Relaxed structures: Cu2HgSnTe4

In Cu2HgSnTe4, one Sn atom in 4 was replaced by Mn or Cd. All runs used one cell of 32 atoms, in which the atoms and the lattice relaxed.

Cu2HgSnTe4 (I-42m), relaxed in HSEsol (our DFT code):
{"group": "I-42m", "cell": {"a": 6.201, "c": 12.189}, "sites": [["Cu", "4d", 0, 0.5, 0.25], ["Hg", "2a", 0, 0, 0], ["Sn", "2b", 0, 0, 0.5], ["Te", "8i", 0.2467, 0.2467, 0.6406]]}

Mn substituting for Sn in Cu2HgSnTe4 (I-42m), 1 in 4, spin-polarized, relaxed in r2SCAN (our DFT code):
{"group": "I-4m2", "cell": {"a": 8.791, "c": 24.697}, "sites": [["Cu", "16j", 0.2475, 0.2511, 0.1236], ["Hg", "4e", 0, 0, 0.2495], ["Hg", "4f", 0, 0.5, 0.0064], ["Mn", "2a", 0, 0, 0], ["Sn", "2b", 0, 0, 0.5], ["Sn", "2c", 0, 0.5, 0.25], ["Sn", "2d", 0, 0.5, 0.75], ["Te", "8i", 0, 0.236, 0.0688], ["Te", "8i", 0, 0.2507, 0.57], ["Te", "8i", 0, 0.2512, 0.3213], ["Te", "8i", 0, 0.2527, 0.8221]]}

Mn substituting for Sn in Cu2HgSnTe4 (I-42m), 1 in 4, spin-polarized, relaxed in PBEsol (our DFT code):
{"group": "I-4m2", "cell": {"a": 8.716, "c": 24.322}, "sites": [["Cu", "16j", 0.2463, 0.2495, 0.1232], ["Hg", "4e", 0, 0, 0.2513], ["Hg", "4f", 0, 0.5, 0.0056], ["Mn", "2a", 0, 0, 0], ["Sn", "2b", 0, 0, 0.5], ["Sn", "2c", 0, 0.5, 0.25], ["Sn", "2d", 0, 0.5, 0.75], ["Te", "8i", 0, 0.2316, 0.0673], ["Te", "8i", 0, 0.2493, 0.8222], ["Te", "8i", 0, 0.2519, 0.3232], ["Te", "8i", 0, 0.2526, 0.5708]]}

Mn substituting for Sn in Cu2HgSnTe4 (I-42m), 1 in 4, spin-polarized, relaxed in N12 (VASP):
{"group": "I-4m2", "cell": {"a": 8.789, "c": 24.249}, "sites": [["Cu", "16j", 0.2452, 0.2488, 0.1228], ["Hg", "4e", 0, 0, 0.2522], ["Hg", "4f", 0, 0.5, 0.005], ["Mn", "2a", 0, 0, 0], ["Sn", "2b", 0, 0, 0.5], ["Sn", "2c", 0, 0.5, 0.25], ["Sn", "2d", 0, 0.5, 0.75], ["Te", "8i", 0, 0.2278, 0.0655], ["Te", "8i", 0, 0.2495, 0.5705], ["Te", "8i", 0, 0.2509, 0.8214], ["Te", "8i", 0, 0.2554, 0.3234]]}

Mn substituting for Sn in Cu2HgSnTe4 (I-42m), 1 in 4, spin-polarized, relaxed in r2SCAN+rVV10 (our DFT code):
{"group": "I-4m2", "cell": {"a": 8.735, "c": 24.562}, "sites": [["Cu", "16j", 0.2476, 0.2511, 0.1236], ["Hg", "4e", 0, 0, 0.2495], ["Hg", "4f", 0, 0.5, 0.0063], ["Mn", "2a", 0, 0, 0], ["Sn", "2b", 0, 0, 0.5], ["Sn", "2c", 0, 0.5, 0.25], ["Sn", "2d", 0, 0.5, 0.75], ["Te", "8i", 0, 0.2359, 0.0688], ["Te", "8i", 0, 0.2508, 0.3215], ["Te", "8i", 0, 0.2514, 0.5701], ["Te", "8i", 0, 0.2523, 0.8222]]}

Mn substituting for Sn in Cu2HgSnTe4 (I-42m), 1 in 4, spin-polarized, relaxed in LDA (CP2K):
{"group": "I-4m2", "cell": {"a": 8.677, "c": 24.236}, "sites": [["Cu", "16j", 0.2464, 0.2498, 0.1233], ["Hg", "4e", 0, 0, 0.2511], ["Hg", "4f", 0, 0.5, 0.0051], ["Mn", "2a", 0, 0, 0], ["Sn", "2b", 0, 0, 0.5], ["Sn", "2c", 0, 0.5, 0.25], ["Sn", "2d", 0, 0.5, 0.75], ["Te", "8i", 0, 0.2323, 0.0672], ["Te", "8i", 0, 0.2507, 0.8219], ["Te", "8i", 0, 0.2513, 0.5705], ["Te", "8i", 0, 0.2526, 0.3226]]}

Cd substituting for Sn in Cu2HgSnTe4 (I-42m), 1 in 4, relaxed in r2SCAN (our DFT code):
{"group": "I-4m2", "cell": {"a": 8.791, "c": 24.91}, "sites": [["Cd", "2a", 0, 0, 0], ["Cu", "16j", 0.247, 0.251, 0.3754], ["Hg", "4e", 0, 0, 0.2471], ["Hg", "4f", 0, 0.5, 0.0053], ["Sn", "2b", 0, 0, 0.5], ["Sn", "2c", 0, 0.5, 0.25], ["Sn", "2d", 0, 0.5, 0.75], ["Te", "8i", 0, 0.2447, 0.072], ["Te", "8i", 0, 0.2481, 0.3195], ["Te", "8i", 0, 0.2502, 0.5701], ["Te", "8i", 0, 0.2547, 0.8227]]}

Cd substituting for Sn in Cu2HgSnTe4 (I-42m), 1 in 4, relaxed in PBEsol (our DFT code):
{"group": "I-4m2", "cell": {"a": 8.711, "c": 24.676}, "sites": [["Cd", "2a", 0, 0, 0], ["Cu", "16j", 0.247, 0.251, 0.3755], ["Hg", "4e", 0, 0, 0.2473], ["Hg", "4f", 0, 0.5, 0.0047], ["Sn", "2b", 0, 0, 0.5], ["Sn", "2c", 0, 0.5, 0.25], ["Sn", "2d", 0, 0.5, 0.75], ["Te", "8i", 0, 0.2449, 0.072], ["Te", "8i", 0, 0.2466, 0.3204], ["Te", "8i", 0, 0.2519, 0.5708], ["Te", "8i", 0, 0.2529, 0.8234]]}

Cd substituting for Sn in Cu2HgSnTe4 (I-42m), 1 in 4, relaxed in N12 (VASP):
{"group": "I-4m2", "cell": {"a": 8.778, "c": 24.75}, "sites": [["Cd", "2a", 0, 0, 0], ["Cu", "16j", 0.2468, 0.2514, 0.3755], ["Hg", "4e", 0, 0, 0.2472], ["Hg", "4f", 0, 0.5, 0.0049], ["Sn", "2b", 0, 0, 0.5], ["Sn", "2c", 0, 0.5, 0.25], ["Sn", "2d", 0, 0.5, 0.75], ["Te", "8i", 0, 0.2442, 0.0719], ["Te", "8i", 0, 0.2488, 0.3196], ["Te", "8i", 0, 0.2494, 0.5702], ["Te", "8i", 0, 0.2553, 0.8229]]}

Cd substituting for Sn in Cu2HgSnTe4 (I-42m), 1 in 4, relaxed in r2SCAN+rVV10 (our DFT code):
{"group": "I-4m2", "cell": {"a": 8.737, "c": 24.767}, "sites": [["Cd", "2a", 0, 0, 0], ["Cu", "16j", 0.2468, 0.2508, 0.3754], ["Hg", "4e", 0, 0, 0.2469], ["Hg", "4f", 0, 0.5, 0.0051], ["Sn", "2b", 0, 0, 0.5], ["Sn", "2c", 0, 0.5, 0.25], ["Sn", "2d", 0, 0.5, 0.75], ["Te", "8i", 0, 0.2448, 0.072], ["Te", "8i", 0, 0.2475, 0.3196], ["Te", "8i", 0, 0.2507, 0.5702], ["Te", "8i", 0, 0.2544, 0.8229]]}

Cd substituting for Sn in Cu2HgSnTe4 (I-42m), 1 in 4, relaxed in HSE06 (our DFT code):
{"group": "I-4m2", "cell": {"a": 8.83, "c": 24.83}, "sites": [["Cd", "2a", 0, 0, 0], ["Cu", "16j", 0.2466, 0.2511, 0.3753], ["Hg", "4e", 0, 0, 0.2468], ["Hg", "4f", 0, 0.5, 0.0052], ["Sn", "2b", 0, 0, 0.5], ["Sn", "2c", 0, 0.5, 0.25], ["Sn", "2d", 0, 0.5, 0.75], ["Te", "8i", 0, 0.245, 0.0718], ["Te", "8i", 0, 0.2489, 0.3182], ["Te", "8i", 0, 0.249, 0.5689], ["Te", "8i", 0, 0.2559, 0.8216]]}

Cd substituting for Sn in Cu2HgSnTe4 (I-42m), 1 in 4, relaxed in LDA (CP2K):
{"group": "I-4m2", "cell": {"a": 8.668, "c": 24.605}, "sites": [["Cd", "2a", 0, 0, 0], ["Cu", "16j", 0.2469, 0.251, 0.3754], ["Hg", "4e", 0, 0, 0.2473], ["Hg", "4f", 0, 0.5, 0.0041], ["Sn", "2b", 0, 0, 0.5], ["Sn", "2c", 0, 0.5, 0.25], ["Sn", "2d", 0, 0.5, 0.75], ["Te", "8i", 0, 0.2453, 0.0717], ["Te", "8i", 0, 0.2476, 0.3198], ["Te", "8i", 0, 0.2507, 0.5704], ["Te", "8i", 0, 0.2539, 0.823]]}
